Crystal record: In2SbF (P-6m2)

This crystal was modelled from Ga2SbCl (P-6m2; itself made from GaSe by substitution) by replacing Cl by F, then replacing Ga by In.

Structure relaxed by rev-vdW-DF2 in the program VASP.

Computing times, on virtual CPUs of a shared server
Method | k-points | One run
rev-vdW-DF2 (VASP) | 10×10×2 | 2.5 min on 8 CPUs
r2SCAN+rVV10 (VASP) | 10×10×2 | 34 min on 8 CPUs
One run is the wall time to compute the 8-atom cell from scratch, at fixed geometry with those k-points, plus any analysis of its bands, orbitals and charges, which differs between methods.

The cell's proportions changed by 31% as it relaxed. A machine-learned potential finds that this structure, once disturbed, distorts and gains at least 26 meV per atom. The density of states is a broadened average over interpolated bands, and can be 20% or more from the value at the Fermi level itself.

Property | rev-vdW-DF2
Formation energy (eV/atom) | −0.683
Volume per atom (Å³) | 25.11
Density of states at E_F (states/eV per atom) | 0.41

It has no band gap in rev-vdW-DF2, and the states at the Fermi level are mainly Sb p and In p. Local-orbital LDA in the program SIESTA disagrees on the volume per atom, giving 22.31 Å³.

The crystal is hexagonal (P-6m2). Its primitive cell in POSCAR format:
In2SbF
1.0
3.3374 0 0
-1.6687 2.8903 0
0 0 20.8242
F In Sb
2 4 2
Direct
0.6667 0.3333 0.8405
0.6667 0.3333 0.1595
0 0 0.0905
0 0 0.9095
0.6667 0.3333 0.4202
0.6667 0.3333 0.5798
0.3333 0.6667 0.7062
0.3333 0.6667 0.2938